Computed properties of TiGaTa2C4 (P2/m)

TiGaTa2C4 was built from TiAlTa2C4 (P2/m; itself made from TiTaC2 by substitution) by replacing Al by Ga.

Method
We optimised the atoms and lattice with plane-wave r2SCAN in our DFT code, keeping the symmetry. For comparison we relaxed it with PBEsol (our DFT code).

Computing times, on virtual CPUs of a shared AMD EPYC server
Method | k-points | One run
r2SCAN (our DFT code) | 8×12×7 | 86 s on 1 CPU
PBEsol (our DFT code) | 8×12×7 | 61 s on 1 CPU
r2SCAN+D3(BJ)+SOC (our DFT code) | 8×12×7 | 1.8 min on 2 CPUs
HSE06 (our DFT code) | 7×10×6 | 58 s on 4 CPUs
HSEsol (our DFT code) | 7×10×6 | 58 s on 4 CPUs
One run is the wall time to compute the 8-atom cell from scratch, at fixed geometry with those k-points, plus any analysis of its bands, orbitals and charges, which differs between methods.

The formation energy's elemental references include diamond-cubic C. The resistivity is only the part that phonons cause in a perfect, ordered crystal, by the Boltzmann equation with harmonic phonons and no thermal expansion. In tests, half of 74 compounds measured 1.1 to 2 times r2SCAN's value, or 1.2 to 2.1 times PBEsol's, in part from their defects. A quarter measured more, carbides often several times as much, and a few about a third less than was computed. Spin-orbit coupling is left out, and can matter with Ta: in tests with Ta, W, Re, Ir and Pt, leaving it out put the resistivity 4 to 36% low. The mean over directions is the inverse of the mean conductivity, and is near a polycrystal's value.

Structure
The crystal is monoclinic, P2/m (No. 10), with a = 5.427 Å, b = 3.124 Å, c = 5.433 Å, β = 110.5°. Its sites are C 2m (0.751, 0, 0.245), 2n (0.250, 1/2, 0.250); Ga 1g (1/2, 0, 1/2); Ti 1e (1/2, 1/2, 0); Ta 1a (0, 0, 0), 1f (0, 1/2, 1/2).

Properties
Formation energy (eV/atom): r2SCAN gives −0.316, PBEsol gives −0.227
Volume per atom (Å³): r2SCAN gives 10.78, PBEsol gives 10.61
Resistivity from phonons at 300 K (mean over directions), in μΩ cm: r2SCAN gives 29.0, PBEsol gives 24.6
Bulk modulus (GPa): PBEsol gives 274

It has no band gap in r2SCAN, and the states at the Fermi level are mainly Ta d and Ti d. It has none in HSE06 or HSEsol either. VdW-DF2 in the program VASP disagrees on the volume per atom, giving 11.56 Å³.

Stability
At 0 K, r2SCAN finds no imaginary vibration in a supercell of 128 atoms.